Computed properties of CuRhF6 (R-3)

The starting structure is a calculated one from the Open Quantum Materials Database.

Method
We optimised the atoms and lattice with plane-wave r2SCAN in our DFT code, keeping the symmetry. For comparison we relaxed it with the hybrid HSE06 (our DFT code) and PBEsol (our DFT code).

Computing times, on virtual CPUs of a shared AMD EPYC server
Method | k-points | One run
r2SCAN (our DFT code) | 9×9×9 | 2.4 min on 1 CPU
PBEsol (our DFT code) | 9×9×9 | 75 s on 1 CPU
r2SCAN+rVV10 (our DFT code) | 9×9×9 | 71 s on 1 CPU
HSE06 (our DFT code) | 9×9×9 | 3 min on 16 CPUs
HISS (our DFT code) | 9×9×9 | 80 s on 16 CPUs
HSE06 (VASP) | 5×5×5 | not given
RPA@r2SCAN (VASP) | n/a | not given
One run is the wall time to compute the 8-atom cell from scratch, at fixed geometry with those k-points, plus any analysis of its bands, orbitals and charges, which differs between methods. The RPA's time for a cell covers about twenty starts of its program, on the primitive cell and several k-meshes, which count as one run.

Bulk CuRhF6 was computed with parallel spins. At its relaxed geometry under PBEsol, one antiparallel start ends about 20 meV per magnetic atom higher, and no other order was tried. That test may not hold for r2SCAN, which finds much larger moments. A review of the runs doubts the band gap and spin moment per atom from PBEsol (CP2K), as the run may have ended in a false, metastable or unconverged electronic or spin state.

Structure
The crystal is trigonal, R-3 (No. 148, hexagonal axes), with a = 4.856 Å, c = 13.454 Å. Its sites are F 18f (0.3488, 0.0009, 0.2499); Cu 3a (0, 0, 0); Rh 3b (0, 0, 1/2). Cu has 6 F at 1.94 Å; Rh has 6 F at 1.94 Å.

Properties
Property | r2SCAN | HSE06 | PBEsol
Band gap (eV) | 0.29 | 1.43 | 0.00
Formation energy (eV/atom) | −1.785 | −1.652 | −1.516
Spin moment per atom (μB) | 0.25 | 0.25 | 0.25
Volume per atom (Å³) | 11.45 | 11.65 | 11.75
Bulk modulus (GPa) | n/a | n/a | 43
Shear modulus (GPa) | n/a | n/a | 29

The r2SCAN gap is so narrow that the bands may be crossed or inverted. The hybrid HISS in our DFT code disagrees on the band gap, giving 2.44 eV. Local-orbital PBEsol in the program CP2K disagrees on the spin moment per atom, giving 0.00 μB. PBEsol+DMFT in the program w2dynamics has no result, as its self-consistent loop didn't settle.

Stability
At 0 K, r2SCAN finds no imaginary vibration at the zone centre. The RPA's numerical error is about 5 meV per atom in a crystal with a clear gap and 15 in one without (40 in a magnetic metal), or at times three times that, so it doesn't resolve smaller differences. In RPA@r2SCAN (VASP), at the r2SCAN geometry, this crystal's formation energy from the elements is −1.517 eV/atom.